Relaxed structures from a DFT study of As on Si's site in SiO2 (P3221)

They can include metastable forms and reference structures, such as a clean host or a free molecule. Learned potentials proposed many of the starting structures, and made any amorphous part.

A periodic cell (AsO108Si53, atomic moments summing to 0.8 μB), relaxed in r2SCAN:
162
Lattice="7.3794 -4.2605 -10.8317 0 8.521 -10.8317 7.3794 4.2605 10.8317" pbc="T T T"
O 8.726 5.389 -17.459
O 5.736 3.636 -16.896
Si 6.268 2.255 -16.258
O 7.769 2.469 -15.686
O 7.698 5.997 -15.089
Si 8.731 2.001 -14.462
Si 11.154 6.252 -14.457
Si 6.24 6.258 -14.446
O 8.18 0.634 -13.81
O 5.697 4.892 -13.788
O 10.64 4.885 -13.781
O 8.739 3.142 -13.318
O 6.314 7.384 -13.29
O 11.178 7.405 -13.322
Si 7.243 0.02 -12.642
Si 4.765 4.279 -12.619
Si 9.681 4.265 -12.643
O 6.3 1.158 -11.993
O 3.821 5.409 -11.959
O 8.745 5.411 -12.003
O 8.184 -0.6 -11.481
O 10.594 3.625 -11.474
O 5.71 3.663 -11.462
O 3.229 7.913 -11.469
O 8.168 7.914 -11.47
O 13.044 7.872 -11.515
Si 8.686 -1.99 -10.831
Si 6.226 2.275 -10.825
Si 3.75 6.541 -10.804
Si 8.685 6.525 -10.835
O 7.69 2.497 -10.189
O 5.213 6.777 -10.169
O 10.148 6.755 -10.194
O 7.671 -2.473 -9.674
O 10.148 1.732 -9.68
O 5.213 1.797 -9.658
O 7.679 6.019 -9.676
O 12.61 5.995 -9.709
O 2.742 6.076 -9.621
Si 1.198 6.244 -9.167
Si 6.214 -2.248 -9.032
Si 3.753 2.036 -9.014
Si 8.692 1.983 -9.032
Si 11.16 6.243 -9.043
Si 6.227 6.261 -9.02
O 8.162 0.604 -8.389
O 5.694 4.88 -8.381
O 10.637 4.855 -8.41
O 3.259 9.047 -8.413
O 8.197 9.12 -8.352
O 13.059 9.154 -8.398
O 0.943 7.559 -8.231
O 6.271 -1.134 -7.861
O 8.765 3.101 -7.866
O 11.245 7.347 -7.867
O 3.803 3.16 -7.848
O 6.319 7.363 -7.843
Si 7.224 -0.003 -7.221
Si 9.708 4.247 -7.237
Si 4.744 4.304 -7.207
As 2.27 8.282 -7.187
Si 7.255 8.501 -7.191
Si 12.162 8.507 -7.223
O 11.213 1.121 -6.576
O 6.308 1.158 -6.577
O 8.788 5.403 -6.593
O 13.653 5.381 -6.578
O 3.843 5.499 -6.58
O 6.315 9.647 -6.564
O 11.214 9.634 -6.564
O 3.256 -0.631 -6.061
O 8.16 -0.644 -6.067
O 0.796 3.646 -6.078
O 10.644 3.633 -6.074
O 5.669 3.66 -6.044
O 8.181 7.879 -6.018
O 3.516 8.085 -5.8
Si 3.776 -2.013 -5.412
Si 8.696 -2.023 -5.429
Si 1.317 2.269 -5.419
Si 6.224 2.279 -5.416
Si 11.158 2.253 -5.423
Si 8.753 6.5 -5.407
Si 3.88 6.557 -5.343
O 5.241 -1.767 -4.784
O 10.159 -1.794 -4.809
O 2.778 2.508 -4.776
O 7.686 2.526 -4.779
O 12.619 2.502 -4.788
O 5.379 6.623 -4.774
O 10.232 6.75 -4.808
O 10.149 1.772 -4.256
O 5.234 1.758 -4.248
O 7.821 5.95 -4.201
O 2.843 6.036 -4.209
O 12.685 6.053 -4.21
O 5.25 10.294 -4.234
O 10.162 10.275 -4.235
Si 3.774 1.996 -3.609
Si 8.691 2.025 -3.614
Si 13.615 2.013 -3.614
Si 6.346 6.148 -3.581
Si 11.202 6.268 -3.606
Si 8.695 10.513 -3.606
O 3.245 0.614 -2.971
O 8.165 0.646 -2.964
O 13.082 0.632 -2.978
O 10.666 4.887 -2.967
O 8.159 9.138 -2.955
O 5.789 4.782 -2.936
O 13.684 3.137 -2.454
O 8.765 3.15 -2.456
O 8.745 11.648 -2.459
O 3.841 3.105 -2.435
O 6.348 7.285 -2.443
O 11.22 7.389 -2.44
Si 2.3 0.006 -1.808
Si 7.235 0.012 -1.805
Si 12.123 0.013 -1.835
Si 4.791 4.233 -1.787
Si 9.703 4.292 -1.811
Si 7.197 8.499 -1.824
O 6.13 9.591 -1.291
O 6.285 1.142 -1.155
O 1.369 1.157 -1.17
O 11.205 1.165 -1.182
O 3.86 5.406 -1.188
O 8.771 5.449 -1.18
O 5.684 3.626 -0.586
O 10.609 3.662 -0.63
O 8.111 7.933 -0.611
Si 6.158 10.707 -0.121
Si 6.218 2.238 0.032
Si 11.141 2.274 -0.006
Si 3.767 6.51 -0.011
Si 8.672 6.548 0.003
O 7.69 10.805 0.357
O 12.602 2.514 0.626
O 5.222 6.756 0.638
O 2.763 2.478 0.664
O 7.681 2.469 0.664
O 10.126 6.797 0.655
O 5.219 1.726 1.194
O 10.153 1.755 1.164
O 7.679 6.002 1.158
Si 3.755 1.956 1.83
Si 8.699 1.982 1.821
Si 6.217 6.236 1.801
O 5.68 4.85 2.43
O 8.131 9.151 2.425
O 10.625 4.905 2.456
O 3.824 3.066 3.003
O 8.767 3.114 2.971
O 6.291 7.349 2.973
Si 4.763 4.232 3.611
Si 9.698 4.261 3.614
Si 7.219 8.511 3.598
O 8.759 5.398 4.263
O 5.717 3.631 4.768
Si 6.243 2.254 5.42
O 7.71 2.489 6.046
O 7.699 6.037 6.585

A periodic cell (AsO108Si53, charge -1), relaxed in r2SCAN:
162
Lattice="7.3794 -4.2605 -10.8317 0 8.521 -10.8317 7.3794 4.2605 10.8317" pbc="T T T"
O 8.807 5.439 -17.508
O 5.716 3.649 -16.87
Si 6.248 2.256 -16.243
O 7.69 2.427 -15.557
O 7.69 5.962 -15.142
Si 6.253 6.228 -14.466
Si 8.682 1.916 -14.382
Si 11.123 6.285 -14.423
O 5.725 4.849 -13.813
O 10.627 4.905 -13.76
O 8.112 0.575 -13.711
O 8.788 3.092 -13.269
O 6.345 7.348 -13.302
O 11.166 7.41 -13.26
Si 7.18 -0.082 -12.554
Si 4.797 4.222 -12.647
Si 9.68 4.263 -12.622
O 6.224 1.092 -11.961
O 3.85 5.346 -12.001
O 8.723 5.404 -11.991
O 3.338 7.851 -11.585
O 5.73 3.615 -11.479
O 13.057 7.925 -11.465
O 8.034 -0.734 -11.403
O 10.612 3.691 -11.432
O 8.146 7.902 -11.447
Si 3.791 6.497 -10.87
Si 6.224 2.227 -10.819
Si 11.151 2.299 -10.821
Si 8.683 6.517 -10.818
Si 13.612 6.564 -10.803
O 7.696 2.457 -10.205
O 5.249 6.723 -10.213
O 10.148 6.762 -10.187
O 2.772 6.039 -9.705
O 7.62 -2.367 -9.615
O 5.231 1.8 -9.615
O 10.171 1.808 -9.635
O 7.702 6.016 -9.632
O 12.612 6.05 -9.64
Si 6.184 -2.19 -8.997
Si 3.763 2.027 -8.995
Si 8.691 1.985 -9.024
Si 6.226 6.248 -9.02
Si 1.339 6.311 -9.012
Si 11.147 6.274 -9.01
O 8.174 0.615 -8.352
O 5.691 4.88 -8.363
O 10.613 4.89 -8.379
O 8.114 9.163 -8.367
O 13.029 9.198 -8.36
O 8.722 3.128 -7.875
O 6.266 7.381 -7.865
O 6.198 -1.077 -7.814
O 3.808 3.151 -7.83
O 1.452 7.375 -7.807
O 11.206 7.384 -7.836
As 2.67 8.597 -7.325
Si 7.208 0.015 -7.2
Si 4.745 4.3 -7.186
Si 9.671 4.257 -7.229
Si 7.197 8.52 -7.205
Si 12.141 8.535 -7.191
O 11.174 1.107 -6.6
O 6.303 1.196 -6.572
O 8.742 5.398 -6.568
O 13.68 5.43 -6.608
O 3.829 5.472 -6.559
O 6.255 9.634 -6.524
O 11.176 9.645 -6.523
O 10.611 3.622 -6.079
O 0.78 3.663 -6.061
O 8.154 7.899 -6.062
O 3.224 -0.616 -6.049
O 8.127 -0.624 -6.034
O 5.686 3.686 -6.023
O 3.007 7.869 -5.689
Si 8.701 -2.027 -5.465
Si 3.754 -1.989 -5.388
Si 11.137 2.238 -5.442
Si 1.294 2.279 -5.412
Si 6.223 2.298 -5.4
Si 8.683 6.524 -5.411
Si 3.7 6.483 -5.29
O 5.224 -1.767 -4.766
O 10.139 -1.756 -4.777
O 2.765 2.513 -4.802
O 7.687 2.515 -4.758
O 12.608 2.464 -4.827
O 10.146 6.762 -4.781
O 5.192 6.75 -4.717
O 10.149 1.768 -4.252
O 12.595 5.99 -4.282
O 5.223 1.783 -4.244
O 7.686 6.044 -4.237
O 5.223 10.334 -4.202
O 10.134 10.332 -4.204
O 2.765 5.814 -4.145
Si 3.756 2.029 -3.619
Si 8.693 1.998 -3.604
Si 13.581 1.998 -3.62
Si 11.149 6.235 -3.626
Si 6.23 6.272 -3.581
Si 8.667 10.583 -3.583
O 3.234 0.643 -2.995
O 8.203 0.602 -2.963
O 13.056 0.607 -2.988
O 5.728 4.881 -2.956
O 10.599 4.859 -2.988
O 8.149 9.194 -2.945
O 13.582 3.117 -2.467
O 3.82 3.164 -2.478
O 11.234 7.341 -2.454
O 8.737 3.114 -2.434
O 6.313 7.399 -2.422
O 8.714 11.718 -2.436
Si 2.331 0.045 -1.788
Si 7.246 -0.012 -1.815
Si 12.127 0.023 -1.8
Si 4.746 4.295 -1.809
Si 9.664 4.274 -1.807
Si 7.232 8.555 -1.78
O 6.315 1.158 -1.211
O 11.201 1.179 -1.165
O 8.747 5.445 -1.183
O 3.863 5.494 -1.195
O 1.499 1.197 -1.07
O 6.298 9.691 -1.124
O 5.721 3.678 -0.679
O 10.569 3.667 -0.618
O 8.177 7.936 -0.623
Si 6.211 2.28 -0.051
Si 11.107 2.283 0.012
Si 8.692 6.543 0.005
Si 1.479 2.259 0.196
O 2.878 3.237 0.364
O 7.646 2.507 0.644
O 5.24 6.797 0.64
O 12.53 2.555 0.687
O 10.15 6.77 0.653
O 7.684 11.078 0.676
O 5.14 1.81 1.059
O 10.094 1.747 1.154
O 7.689 6.025 1.162
O 2.517 1.172 1.383
Si 3.648 2.314 1.465
Si 8.648 2.011 1.807
Si 6.228 6.272 1.803
O 5.678 4.89 2.429
O 8.18 9.166 2.429
O 10.611 4.905 2.471
O 3.826 3.076 2.902
O 8.735 3.135 2.964
O 6.312 7.39 2.965
Si 4.734 4.232 3.57
Si 9.671 4.272 3.622
Si 7.245 8.548 3.592
O 8.725 5.412 4.259
O 5.675 3.624 4.737
Si 6.207 2.272 5.433
O 7.676 2.524 6.052
O 7.678 6.043 6.593

A periodic cell (AsO48Si23, charge -1), relaxed in r2SCAN:
72
Lattice="-4.9196 -8.521 0 -9.8392 0 0 0 0 -10.8317" pbc="T T T"
Si -6.086 -1.939 -10.767
O -11.863 -6.053 -10.311
O -6.894 -6.037 -10.319
O -4.574 -1.758 -10.239
O -9.505 -1.733 -10.208
O -9.318 -6.665 -9.73
O -2.123 -2.522 -9.72
O -4.481 -6.705 -9.624
O -7.066 -2.419 -9.581
Si -10.837 -6.685 -9.182
Si -5.982 -6.495 -9.061
Si -3.579 -2.251 -9.071
Si -8.546 -2.2 -8.975
O -11.189 -8.196 -8.818
O -6.51 -7.874 -8.407
O -9.102 -3.619 -8.416
O -4.086 -3.622 -8.392
O -10.841 -5.581 -7.953
O -3.502 -1.093 -7.96
O -6.009 -5.34 -7.933
O -8.566 -1.117 -7.784
Si -7.47 -8.518 -7.271
As -12.593 -8.141 -7.308
Si -10.017 -4.356 -7.301
Si -5.053 -4.233 -7.241
O -8.364 -7.363 -6.599
O -11.017 -3.265 -6.638
O -5.978 -3.053 -6.649
O -9.046 -4.895 -6.115
O -4.163 -4.923 -6.086
O -1.72 -0.735 -6.111
O -6.581 -0.477 -6.135
O -13.924 -7.656 -5.943
Si -1.23 -2.129 -5.483
Si -6.104 -1.882 -5.532
Si -8.505 -6.254 -5.441
Si -3.748 -6.264 -5.248
O -12.018 -6.044 -4.837
O -9.629 -1.887 -4.821
O -4.654 -1.702 -4.825
O -7.073 -5.982 -4.737
O -7.102 -2.429 -4.372
O -9.539 -6.771 -4.311
O -2.256 -2.622 -4.324
O -4.573 -6.294 -3.856
Si -11.003 -6.52 -3.677
Si -8.548 -2.258 -3.698
Si -3.688 -2.267 -3.665
Si -6.127 -6.388 -3.487
O -11.531 -7.88 -2.994
O -6.518 -7.872 -2.986
O -8.989 -3.657 -3.03
O -4.31 -3.574 -2.957
O -10.887 -5.39 -2.516
O -8.496 -1.128 -2.535
O -3.498 -1.126 -2.535
O -6.255 -5.311 -2.285
Si -9.927 -4.264 -1.87
Si -7.553 -0.008 -1.853
Si -2.562 -0.007 -1.865
Si -5.161 -4.237 -1.747
O -13.413 -7.417 -1.16
O -8.399 -7.358 -1.248
O -10.852 -3.12 -1.205
O -6.056 -3.121 -1.035
O -8.947 -4.853 -0.734
O -4.115 -4.904 -0.699
O -6.6 -0.632 -0.716
O -1.659 -0.639 -0.686
Si -8.376 -6.217 -0.102
Si -13.366 -6.258 -0.031
Si -10.947 -2.009 -0.035

A periodic cell (AsO48Si23, charge -1), relaxed in r2SCAN:
72
Lattice="-4.9196 -8.521 0 -9.8392 0 0 0 0 -10.8317" pbc="T T T"
Si -3.622 -6.226 -10.799
Si -10.929 -1.994 -10.777
Si -8.601 -6.356 -10.735
O -4.686 -1.848 -10.173
O -12.037 -6.02 -10.088
O -7.22 -6.034 -9.977
O -9.513 -1.783 -10.046
O -7.134 -2.805 -9.868
O -9.682 -7.01 -9.728
O -4.705 -6.624 -9.68
O -2.184 -2.515 -9.713
Si -11.112 -6.763 -8.966
Si -8.504 -2.592 -9.034
Si -3.622 -2.269 -9.035
Si -6.09 -6.415 -8.898
O -9.212 -4.01 -8.646
O -11.788 -8.152 -8.491
O -4.06 -3.632 -8.297
O -6.504 -7.826 -8.242
O -3.521 -1.08 -7.947
O -10.827 -5.75 -7.738
O -5.989 -5.277 -7.748
O -8.218 -1.891 -7.659
Si -9.977 -4.467 -7.294
As -8.117 -0.013 -7.177
Si -2.571 -0.023 -7.195
Si -5.075 -4.09 -7.115
O -13.104 -6.621 -6.772
O -10.905 -3.29 -6.658
O -5.952 -2.828 -6.658
O -8.438 -7.468 -6.468
O -8.954 -4.909 -6.113
O -1.623 -0.753 -6.121
O -6.804 -0.396 -5.921
O -4.299 -4.529 -5.761
Si -10.993 -2.16 -5.498
Si -8.538 -6.282 -5.379
Si -3.584 -5.947 -5.388
Si -6.157 -1.793 -5.432
O -9.586 -1.939 -4.755
O -7.105 -6.044 -4.691
O -4.699 -1.577 -4.716
O -12.067 -5.744 -4.532
O -4.6 -6.779 -4.396
O -2.243 -2.564 -4.385
O -9.614 -6.697 -4.25
O -7.08 -2.495 -4.281
Si -3.644 -2.218 -3.671
Si -6.004 -6.565 -3.638
Si -8.526 -2.314 -3.603
Si -11.037 -6.454 -3.532
O -6.494 -7.946 -2.961
O -4.121 -3.62 -3.038
O -11.561 -7.858 -2.928
O -8.957 -3.698 -2.88
O -5.884 -5.472 -2.456
O -8.505 -1.132 -2.488
O -3.433 -1.168 -2.448
O -10.875 -5.429 -2.296
Si -5 -4.268 -1.863
Si -7.572 -0.011 -1.79
Si -2.518 -0.017 -1.787
Si -9.918 -4.282 -1.714
O -5.963 -3.122 -1.286
O -13.406 -7.397 -1.092
O -8.365 -7.39 -1.136
O -10.817 -3.082 -1.133
O -4.05 -4.84 -0.685
O -6.65 -0.696 -0.652
O -1.588 -0.606 -0.602
O -9.048 -4.94 -0.536
Si -6.115 -2.095 -0.05

A periodic cell (AsO48Si23, charge +1), relaxed in HSE06:
72
Lattice="-4.9196 -8.521 0 -9.8392 0 0 0 0 -10.8317" pbc="T T T"
O -12.013 -6.025 -10.181
O -7.071 -6.016 -10.195
O -9.54 -1.77 -10.188
O -4.62 -1.747 -10.187
O -4.611 -6.768 -9.652
O -9.529 -6.746 -9.684
O -2.156 -2.497 -9.67
O -7.065 -2.47 -9.645
Si -10.97 -6.474 -9.061
Si -8.543 -2.313 -9.065
Si -6.078 -6.515 -9.028
Si -3.611 -2.248 -9.032
O -11.462 -7.945 -8.438
O -6.588 -7.892 -8.374
O -9.059 -3.659 -8.375
O -4.133 -3.628 -8.387
O -6.006 -5.389 -7.871
O -3.549 -1.131 -7.869
O -10.928 -5.43 -7.845
O -8.517 -1.176 -7.832
As -12.442 -8.519 -7.221
Si -9.992 -4.273 -7.202
Si -5.072 -4.246 -7.24
Si -2.606 0.001 -7.221
O -8.469 -7.387 -6.576
O -13.436 -7.338 -6.615
O -10.927 -3.131 -6.573
O -6.011 -3.089 -6.601
O -9.056 -4.892 -6.053
O -4.142 -4.858 -6.063
O -1.672 -0.628 -6.067
O -6.55 -0.577 -6
Si -8.531 -6.273 -5.41
Si -3.624 -6.206 -5.378
Si -6.052 -2.047 -5.382
Si -1.159 -2.006 -5.415
O -11.984 -6.052 -4.798
O -7.076 -6.025 -4.773
O -9.531 -1.755 -4.792
O -4.61 -1.778 -4.761
O -9.539 -6.776 -4.256
O -4.621 -6.753 -4.256
O -7.094 -2.5 -4.262
O -2.151 -2.506 -4.247
Si -10.986 -6.529 -3.604
Si -6.084 -6.519 -3.602
Si -8.552 -2.257 -3.609
Si -3.599 -2.268 -3.59
O -11.525 -7.904 -2.971
O -6.586 -7.906 -2.969
O -9.068 -3.639 -2.977
O -4.134 -3.648 -2.959
O -10.929 -5.402 -2.457
O -8.47 -1.139 -2.454
O -6.009 -5.398 -2.449
O -3.538 -1.144 -2.441
Si -9.995 -4.26 -1.812
Si -5.075 -4.261 -1.798
Si -7.537 0 -1.806
Si -2.601 0.001 -1.806
O -13.389 -7.38 -1.16
O -8.457 -7.374 -1.173
O -10.929 -3.122 -1.164
O -6.01 -3.118 -1.155
O -9.057 -4.873 -0.648
O -4.152 -4.883 -0.631
O -6.609 -0.617 -0.638
O -1.671 -0.615 -0.64
Si -8.519 -6.253 -0.021
Si -3.633 -6.265 -0.002
Si -6.067 -1.992 -0.007
Si -1.165 -2.002 -0.009

A periodic cell (AsO48Si23, net moment 1 μB), relaxed in HSE06:
72
Lattice="-4.9196 -8.521 0 -9.8392 0 0 0 0 -10.8317" pbc="T T T"
Si -3.646 -6.275 -10.799
Si -8.584 -6.23 -10.831
Si -6.104 -2.004 -10.806
O -9.544 -1.981 -10.439
O -7.136 -5.968 -10.177
O -4.656 -1.75 -10.154
O -12.037 -6.055 -10.136
O -9.57 -6.762 -9.671
O -4.678 -6.73 -9.655
O -2.185 -2.516 -9.721
O -7.116 -2.469 -9.629
Si -8.647 -2.293 -9.146
Si -11.018 -6.562 -8.998
Si -6.126 -6.461 -9.014
Si -3.618 -2.257 -9.029
O -11.489 -7.995 -8.399
O -6.624 -7.839 -8.359
O -9.103 -3.651 -8.402
O -4.131 -3.629 -8.364
O -8.88 -0.992 -8.196
O -6.06 -5.319 -7.872
O -3.5 -1.149 -7.869
O -10.939 -5.458 -7.826
Si -9.999 -4.295 -7.222
Si -5.085 -4.223 -7.208
As -7.558 -0.234 -7.191
Si -2.582 -0.01 -7.204
O -13.404 -7.41 -6.629
O -10.936 -3.169 -6.551
O -8.451 -7.426 -6.529
O -5.97 -3.037 -6.55
O -9.033 -4.907 -6.085
O -4.163 -4.916 -6.076
O -1.63 -0.65 -6.066
O -6.348 -0.454 -5.799
Si -13.458 -6.293 -5.445
Si -8.522 -6.275 -5.409
Si -10.936 -2.022 -5.416
Si -5.964 -1.969 -5.327
O -9.434 -1.802 -4.858
O -11.998 -6.072 -4.816
O -7.069 -6.008 -4.769
O -4.475 -1.863 -4.752
O -4.615 -6.789 -4.277
O -9.526 -6.76 -4.246
O -6.999 -2.492 -4.196
O -2.029 -2.479 -4.176
Si -10.996 -6.539 -3.639
Si -6.055 -6.5 -3.616
Si -8.489 -2.255 -3.621
Si -3.499 -2.28 -3.549
O -9.047 -3.609 -2.952
O -11.507 -7.887 -2.932
O -6.583 -7.863 -2.946
O -4.037 -3.636 -2.88
O -10.944 -5.388 -2.519
O -5.956 -5.366 -2.477
O -8.485 -1.097 -2.499
O -3.521 -1.113 -2.439
Si -12.468 -8.512 -1.8
Si -7.525 -8.48 -1.796
Si -10.041 -4.247 -1.849
Si -5.037 -4.248 -1.774
O -11.082 -3.146 -1.29
O -8.469 -7.344 -1.161
O -13.408 -7.387 -1.134
O -6 -3.129 -1.129
O -9.152 -4.867 -0.648
O -4.142 -4.885 -0.6
O -6.635 -0.642 -0.643
O -1.688 -0.611 -0.641
Si -1.227 -2.055 -0.102

A periodic cell (AsO48Si23, charge -1), relaxed in HSE06:
72
Lattice="-4.9196 -8.521 0 -9.8392 0 0 0 0 -10.8317" pbc="T T T"
Si -10.934 -1.956 -10.758
O -11.961 -5.667 -10.388
O -4.606 -1.818 -10.226
O -7.085 -6.03 -10.149
O -9.499 -1.687 -10.091
O -9.59 -6.769 -9.781
O -4.594 -6.646 -9.655
O -7.061 -2.539 -9.687
O -2.133 -2.434 -9.623
Si -11.09 -6.443 -9.252
O -11.947 -7.744 -8.993
Si -6.04 -6.458 -8.994
Si -8.464 -2.216 -8.953
Si -3.611 -2.232 -9.027
O -9.052 -3.621 -8.397
O -6.54 -7.835 -8.317
O -4.117 -3.583 -8.323
O -10.893 -5.461 -7.961
O -6.013 -5.313 -7.856
O -3.549 -1.064 -7.921
O -8.276 -1.183 -7.749
Si -9.991 -4.31 -7.285
As -11.953 -8.513 -7.204
Si -5.058 -4.209 -7.167
Si -2.574 0.001 -7.213
O -13.231 -7.355 -6.667
O -10.95 -3.206 -6.603
O -8.464 -7.44 -6.524
O -5.965 -3.059 -6.498
O -9.059 -4.932 -6.119
O -1.651 -0.7 -6.093
O -4.125 -4.895 -6.048
Si -13.401 -6.304 -5.475
Si -8.539 -6.277 -5.415
Si -10.972 -2.083 -5.442
O -7.025 -0.789 -5.421
Si -6.171 -2.097 -5.192
O -7.065 -6.06 -4.812
O -9.521 -1.899 -4.79
O -11.992 -5.997 -4.745
O -4.671 -1.779 -4.654
O -4.599 -6.813 -4.333
O -2.167 -2.534 -4.286
O -9.531 -6.701 -4.218
O -7.047 -2.893 -4.073
Si -6.04 -6.56 -3.674
Si -10.995 -6.478 -3.58
Si -8.496 -2.325 -3.615
Si -3.591 -2.286 -3.584
O -6.543 -7.941 -3.007
O -4.103 -3.671 -2.953
O -11.464 -7.846 -2.898
O -9.134 -3.623 -2.917
O -5.999 -5.439 -2.52
O -8.413 -1.123 -2.53
O -10.962 -5.363 -2.413
O -3.445 -1.188 -2.408
Si -5.104 -4.284 -1.852
Si -7.506 -0.005 -1.807
Si -2.526 -0.013 -1.808
Si -10.012 -4.252 -1.748
O -8.375 -7.377 -1.193
O -6.038 -3.155 -1.196
O -13.349 -7.408 -1.1
O -10.889 -3.101 -1.055
O -9.008 -4.888 -0.662
O -4.221 -4.907 -0.682
O -6.565 -0.681 -0.696
O -1.589 -0.589 -0.627
Si -8.507 -6.273 -0.022
Si -13.42 -6.214 -0.006
Si -6.073 -2.046 -0.024

A periodic cell (AsO48Si23, charge +1), relaxed in DD-RSH-CAM:
72
Lattice="-4.9196 -8.521 0 -9.8392 0 0 0 0 -10.8317" pbc="T T T"
O -12.079 -6.043 -10.125
O -7.136 -6.031 -10.139
O -9.604 -1.786 -10.134
O -4.682 -1.762 -10.135
O -4.676 -6.755 -9.703
O -9.593 -6.732 -9.739
O -7.125 -2.456 -9.695
O -2.22 -2.482 -9.724
Si -10.987 -6.448 -9.064
Si -8.561 -2.29 -9.063
Si -6.094 -6.487 -9.026
Si -3.627 -2.22 -9.034
O -11.45 -7.876 -8.382
O -6.57 -7.828 -8.317
O -9.041 -3.6 -8.323
O -4.112 -3.566 -8.335
O -10.884 -5.383 -7.896
O -5.96 -5.341 -7.923
O -8.469 -1.132 -7.889
O -3.506 -1.082 -7.925
As -12.413 -8.52 -7.221
Si -9.96 -4.277 -7.201
Si -5.041 -4.243 -7.242
Si -2.576 0 -7.221
O -13.387 -7.383 -6.558
O -8.424 -7.436 -6.519
O -10.881 -3.179 -6.52
O -5.966 -3.135 -6.549
O -9.035 -4.955 -6.106
O -4.125 -4.918 -6.117
O -1.653 -0.693 -6.124
O -6.537 -0.646 -6.057
Si -8.547 -6.301 -5.409
Si -3.641 -6.229 -5.38
Si -6.069 -2.073 -5.379
Si -1.175 -2.034 -5.416
O -12.045 -6.066 -4.747
O -7.14 -6.04 -4.718
O -9.596 -1.768 -4.739
O -4.674 -1.791 -4.704
O -9.602 -6.76 -4.308
O -4.684 -6.736 -4.31
O -7.16 -2.481 -4.317
O -2.217 -2.491 -4.303
Si -11.001 -6.501 -3.605
Si -6.099 -6.491 -3.602
Si -8.569 -2.228 -3.609
Si -3.615 -2.239 -3.59
O -11.507 -7.84 -2.917
O -6.564 -7.843 -2.915
O -9.049 -3.575 -2.924
O -4.115 -3.583 -2.904
O -10.885 -5.353 -2.512
O -5.962 -5.349 -2.503
O -8.425 -1.091 -2.508
O -3.492 -1.095 -2.495
Si -9.962 -4.26 -1.814
Si -5.042 -4.261 -1.797
Si -7.505 0 -1.806
Si -2.567 0 -1.806
O -13.344 -7.429 -1.105
O -8.41 -7.423 -1.119
O -10.882 -3.17 -1.109
O -5.965 -3.167 -1.1
O -9.037 -4.937 -0.705
O -4.132 -4.946 -0.685
O -6.59 -0.682 -0.693
O -1.649 -0.678 -0.695
Si -8.534 -6.281 -0.021
Si -3.65 -6.293 -0.002
Si -6.082 -2.021 -0.005
Si -1.18 -2.03 -0.009

A periodic cell (AsO48Si23, charge -1), relaxed in DD-RSH-CAM:
72
Lattice="-4.9196 -8.521 0 -9.8392 0 0 0 0 -10.8317" pbc="T T T"
Si -10.953 -1.991 -10.752
O -12.014 -5.686 -10.365
O -4.67 -1.83 -10.169
O -7.156 -6.059 -10.083
O -9.57 -1.7 -10.028
O -9.66 -6.767 -9.827
O -7.129 -2.527 -9.755
O -4.649 -6.631 -9.711
O -2.2 -2.426 -9.674
Si -11.113 -6.409 -9.246
Si -6.05 -6.433 -8.995
Si -8.475 -2.196 -8.961
Si -3.629 -2.2 -9.021
O -11.975 -7.669 -8.918
O -6.51 -7.77 -8.259
O -9.029 -3.567 -8.343
O -4.101 -3.509 -8.259
O -10.855 -5.402 -8.014
O -3.493 -1.01 -7.976
O -5.961 -5.265 -7.913
O -8.221 -1.153 -7.807
Si -9.955 -4.31 -7.284
As -11.944 -8.517 -7.209
Si -5.029 -4.21 -7.164
Si -2.53 -0.001 -7.215
O -13.165 -7.383 -6.616
O -8.407 -7.501 -6.464
O -10.892 -3.255 -6.542
O -5.933 -3.118 -6.438
O -9.035 -5.009 -6.182
O -1.611 -0.76 -6.158
O -4.108 -4.954 -6.102
Si -13.407 -6.325 -5.471
O -7.054 -0.862 -5.507
Si -8.554 -6.313 -5.419
Si -10.978 -2.104 -5.442
Si -6.192 -2.126 -5.194
O -7.128 -6.076 -4.762
O -12.057 -6.006 -4.68
O -9.574 -1.913 -4.731
O -4.738 -1.775 -4.608
O -4.665 -6.806 -4.401
O -2.237 -2.499 -4.353
O -9.593 -6.69 -4.272
O -7.097 -2.863 -4.088
Si -6.053 -6.531 -3.682
Si -11.009 -6.457 -3.577
Si -8.515 -2.298 -3.596
Si -3.611 -2.241 -3.597
O -6.515 -7.87 -2.948
O -11.453 -7.795 -2.857
O -4.081 -3.593 -2.909
O -9.122 -3.55 -2.839
O -5.952 -5.371 -2.601
O -8.371 -1.074 -2.574
O -10.914 -5.326 -2.457
O -3.405 -1.129 -2.472
Si -5.071 -4.274 -1.868
Si -7.475 -0.004 -1.807
Si -2.49 -0.014 -1.808
Si -9.981 -4.263 -1.733
O -5.989 -3.193 -1.154
O -13.302 -7.455 -1.052
O -8.327 -7.433 -1.126
O -10.846 -3.171 -0.977
O -4.21 -4.978 -0.757
O -8.989 -4.966 -0.709
O -6.548 -0.731 -0.742
O -1.568 -0.665 -0.683
Si -8.529 -6.313 -0.009
Si -13.438 -6.239 -0.019
Si -6.087 -2.067 -0.029
